Monoclinic CaCoF4 from first principles

The starting structure is Materials Project mp-1389180.

Method
VASP relaxed the atoms and the lattice in PBE+U, with PBE PAW potentials (F, Ca_pv, Co), a 520 eV cutoff, Gaussian smearing of 0.05 eV, U = 3.32 eV on Co d and 5×5×5 k-points along the computed cell's own vectors. r2SCAN was run once at that geometry, with no U, from the same starting spins. The spins are collinear and spin–orbit coupling is left out, so no moment has an orbital part. An atom's moment is the part within a sphere round it, so the atoms' moments needn't add up to the cell's. In a test, such moments on V to Ni lay typically 0.2 to 0.4 μB from measured ordered moments. In a test, a search of spin orders like the one below ended with antiparallel spins for three in four known antiferromagnets, and with parallel ones for seven in eight ferromagnets.

Computing times, on virtual CPUs of a shared Intel Xeon server
Method | k-points | Work | Runs | Total CPU time
PBE+U (VASP) | 5×5×5 | 1 cell of 12 atoms, relaxed | 8 | 14 h
r2SCAN (VASP) | 5×5×5 | 1 cell of 12 atoms, fixed geometry | 1 | 91 min
A total includes any relaxation, mostly from another method's geometry, and further runs for band edges, spin states, other properties or references, whose cells and meshes can differ.

The PBE+U formation energy is against the pure elements, each relaxed by the same method but with no U on Co. It includes the fitted corrections of Wang et al. (2021) that the Materials Project uses: −0.462 eV for each F and −1.638 eV for each Co. In a test on known compounds, such values lay typically 0.05 eV per atom from measured enthalpies, and over 0.18 in one case of ten. It doesn't show whether the crystal is stable against other compounds.

Results
Net spin moment of the 12-atom cell: PBE+U gives 0.00 μB, r2SCAN gives 0.00 μB
Formation energy: PBE+U gives −3.267 eV/atom
Volume: PBE+U gives 12.92 Å³ per atom

In PBE+U the state given has antiparallel spins that cancel, and a gap at the computed k-points. Its spins started with sizes of 4 μB on Co. The crystal was first relaxed from a start with parallel spins, and two other patterns of signs were then tried at that geometry. The lower lay 2 meV per atom of Co below the first state, so it was relaxed in its turn and is the one given. The first had parallel spins, with a net moment of 6.00 μB for this cell. So small a difference leaves the true order open. The relaxation kept the symmetry of the atoms and their starting spins. Any distortions of under 0.02 Å were then averaged out.

Structure
The crystal is monoclinic (C2/c). Its 12-atom cell in JSON:
{"lattice_angstrom": [[5.8453, -2.6998, 0.0686], [5.8453, 2.6998, 0.0686], [-2.3354, 0.0, 4.8861]], "species": ["F", "F", "F", "F", "F", "F", "F", "F", "Ca", "Ca", "Co", "Co"], "fractional": [[0.3175, 0.4135, 0.8361], [0.0561, 0.176, 0.5381], [0.6825, 0.5865, 0.1639], [0.5865, 0.6825, 0.6639], [0.9439, 0.824, 0.4619], [0.824, 0.9439, 0.9619], [0.4135, 0.3175, 0.3361], [0.176, 0.0561, 0.0381], [0.2546, 0.7454, 0.25], [0.7454, 0.2546, 0.75], [0.0, 0.5, 0.5], [0.5, 0.0, 0.0]]}

Spin moments in μB, in the same order of atoms:
PBE+U: 0.02 0.03 0.02 −0.02 0.03 −0.03 −0.02 −0.03 0.00 0.00 2.80 −2.80
r2SCAN: 0.02 0.03 0.02 −0.02 0.03 −0.03 −0.02 −0.03 0.00 0.00 2.77 −2.77